Crystal record: NaMgCo6Si4 (Imm2)

The starting structure is that of NaPd3Si2 (Imm2), with Pd replaced by Co, and the Na on one of its sites replaced by Mg.

Method
VASP relaxed the atoms and the lattice in PBE, with PBE PAW potentials (Na_pv, Mg, Si, Co), a 520 eV cutoff, Gaussian smearing of 0.1 eV and 6×6×6 k-points along the computed cell's own vectors. The spins are collinear and spin–orbit coupling is left out, so no moment has an orbital part. An atom's moment is the part within a sphere round it, so the atoms' moments needn't add up to the cell's. In a test, a search of spin orders like the one below ended with antiparallel spins for three in four known antiferromagnets, and with parallel ones for seven in eight ferromagnets.

Computing times, on virtual CPUs of a shared Intel Xeon server
Method | k-points | Work | Runs | Total CPU time
PBE (VASP) | 6×6×6 | 1 cell of 12 atoms, relaxed | 9 | 6.3 h
A total includes any relaxation, mostly from another method's geometry, and further runs for band edges, spin states, other properties or references, whose cells and meshes can differ.

The PBE formation energy is against the pure elements, each relaxed by the same method, and has no fitted corrections. In a test on known compounds, such values lay typically 0.05 eV per atom from measured enthalpies, and over 0.18 in one case of ten. It doesn't show whether the crystal is stable against other compounds.

Structure
The crystal is orthorhombic, Imm2 (No. 44), with a = 6.689 Å, b = 8.887 Å, c = 5.308 Å. These and the sites are of the conventional cell, and the computed one has 12 atoms.

Element | Site | Position | Spin moment in PBE (μB)
Na | 2b | 1/2, 0, 0.0116 | 0.00
Mg | 2a | 0, 0, 0.9419 | 0.00
Si | 4d | 0, 0.3145, 0.0701 | 0.00
Si | 4d | 0, 0.1541, 0.4553 | 0.00
Co | 8e | 0.2889, 0.2492, 0.2548 | 0.00
Co | 4c | 0.2772, 0, 0.4807 | 0.00

Results
Property | Method and value
Net spin moment of the 12-atom cell | PBE gives 0.00 μB
Formation energy | PBE gives −0.301 eV/atom
Volume | PBE gives 13.15 Å³ per atom

In PBE the state given has no atom with a moment of 0.1 μB or more, and no gap or one of under 0.1 eV. Its spins started with sizes of 2.5 μB on Co. The crystal was first relaxed from a start with parallel spins, and two other patterns of signs were then tried at that geometry. The first state is the one given. The nearest other had no atom with a moment of 0.1 μB or more, with a net moment of 0.00 μB for this cell, and lay within 1 meV per atom of Co of it, above or below. So small a difference leaves the true order open. The relaxation kept the symmetry of the atoms and their starting spins. Any distortions of under 0.02 Å were then averaged out.